Relaxed structures: Mg2Zn3S5

In Mg2Zn3S5, a fraction x of the Zn atoms was replaced by Cd. Every composition used one cell of 10 atoms with 3 of these sites, and the atoms and the lattice relaxed.

Mg2Zn2CdS5 (Cm), relaxed in PBEsol:
{"group": "Cm", "cell": {"a": 20.539, "b": 3.923, "c": 5.552, "beta": 105.66}, "sites": [["Cd", "2a", 0.0952, 0.5, 0.5917], ["Mg", "2a", 0.2012, 0, 0.2047], ["Mg", "2a", 0.306, 0.5, 0.8073], ["S", "2a", 0.0955, 0, 0.8728], ["S", "2a", 0.2034, 0.5, 0.4624], ["S", "2a", 0.3044, 0, 0.0646], ["S", "2a", 0.4043, 0.5, 0.635], ["S", "2a", 0.4927, 0, 0.222], ["Zn", "2a", 0.4016, 0, 0.3981], ["Zn", "2a", 0.4957, 0.5, 0.9915]]}

Mg2ZnCd2S5 (Imm2), relaxed in r2SCAN:
{"group": "Imm2", "cell": {"a": 4.013, "b": 20.085, "c": 5.714}, "sites": [["Cd", "4d", 0, 0.4012, 0.9976], ["Mg", "4d", 0, 0.199, 0.0031], ["S", "2b", 0, 0.5, 0.7202], ["S", "4d", 0, 0.0966, 0.7693], ["S", "4d", 0, 0.2965, 0.7463], ["Zn", "2a", 0, 0, 0.9971]]}

Mg2ZnCd2S5 (Imm2), relaxed in PBEsol:
{"group": "Imm2", "cell": {"a": 3.994, "b": 19.993, "c": 5.671}, "sites": [["Cd", "4d", 0, 0.4016, 0.0025], ["Mg", "4d", 0, 0.1986, 0.9969], ["S", "2b", 0, 0.5, 0.2802], ["S", "4d", 0, 0.0961, 0.2329], ["S", "4d", 0, 0.2971, 0.2513], ["Zn", "2a", 0, 0, 0.0027]]}
